Relaxed structures: PdNi2

The amount of Pt in PdNi2 was varied, by putting it in place of one Ni atom in cells of 27, 15 and 6 atoms. In each cell the atoms and the lattice relaxed.

PdNi2 (Immm), spin-polarized, relaxed in r2SCAN (VASP):
{"group": "Immm", "cell": {"a": 2.629, "b": 3.532, "c": 7.866}, "sites": [["Ni", "4i", 0, 0, 0.1741], ["Pd", "2c", 0, 0, 0.5]]}

Pt substituting for Ni in PdNi2 (Immm), 5.56% Pt, spin-polarized, relaxed in PBEsol (VASP):
{"group": "Imm2", "cell": {"a": 7.838, "b": 10.672, "c": 7.811}, "sites": [["Ni", "2a", 0, 0, 0.5016], ["Ni", "4c", 0.1653, 0.5, 0.6637], ["Ni", "4c", 0.1675, 0.5, 0.005], ["Ni", "4d", 0, 0.3353, 0.1592], ["Ni", "4d", 0, 0.3356, 0.5084], ["Ni", "8e", 0.1663, 0.1663, 0.6597], ["Ni", "8e", 0.1683, 0.1675, 0.0055], ["Pd", "2a", 0, 0, 0.8244], ["Pd", "4c", 0.1665, 0.5, 0.3332], ["Pd", "4d", 0, 0.3329, 0.834], ["Pd", "8e", 0.1682, 0.1725, 0.3363], ["Pt", "2a", 0, 0, 0.1612]]}

Pt substituting for Ni in PdNi2 (Immm), 10% Pt, spin-polarized, relaxed in PBEsol (VASP):
15
Lattice="-3.9292 1.7858 3.9211 3.9292 -1.7858 3.9211 5.2404 3.575 0" pbc="T T T"
Ni 5.238 3.573 1.343
Ni -1.309 1.786 2.595
Ni 1.27 1.796 2.577
Ni 3.938 1.803 2.557
Ni 6.542 1.773 2.557
Pd 5.226 0.061 3.899
Pd 2.611 3.518 3.894
Pd 5.254 3.516 3.899
Pd 0.011 3.63 3.894
Pd 2.62 0.001 3.989
Pt -1.309 1.786 5.274
Ni 1.313 1.789 5.265
Ni 3.926 1.787 5.287
Ni 6.554 1.79 5.287
Ni 0.04 -0.009 6.498

Pt substituting for Ni in PdNi2 (Immm), 25% Pt, spin-polarized, relaxed in PBEsol (VASP):
6
Lattice="2.637 3.6621 0 2.6257 -3.6537 0 1.3185 1.8311 -3.9677" pbc="T T T"
Pd 2.631 0.004 -3.946
Ni 1.319 1.831 -2.618
Pt 3.95 1.835 -2.587
Ni 2.637 3.662 -1.357
Ni 2.631 0.004 -1.338
Pd 1.319 1.831 -0.057

Pt substituting for Ni in PdNi2 (Immm), 25% Pt, spin-polarized, relaxed in r2SCAN (VASP):
6
Lattice="2.6631 3.6823 0 2.6559 -3.6768 0 1.3316 1.8411 -4.0236" pbc="T T T"
Pd 2.66 0.003 -4.008
Ni 1.332 1.841 -2.649
Pt 3.991 1.844 -2.615
Ni 2.66 0.003 -1.364
Ni 2.663 3.682 -1.377
Pd 1.332 1.841 -0.058
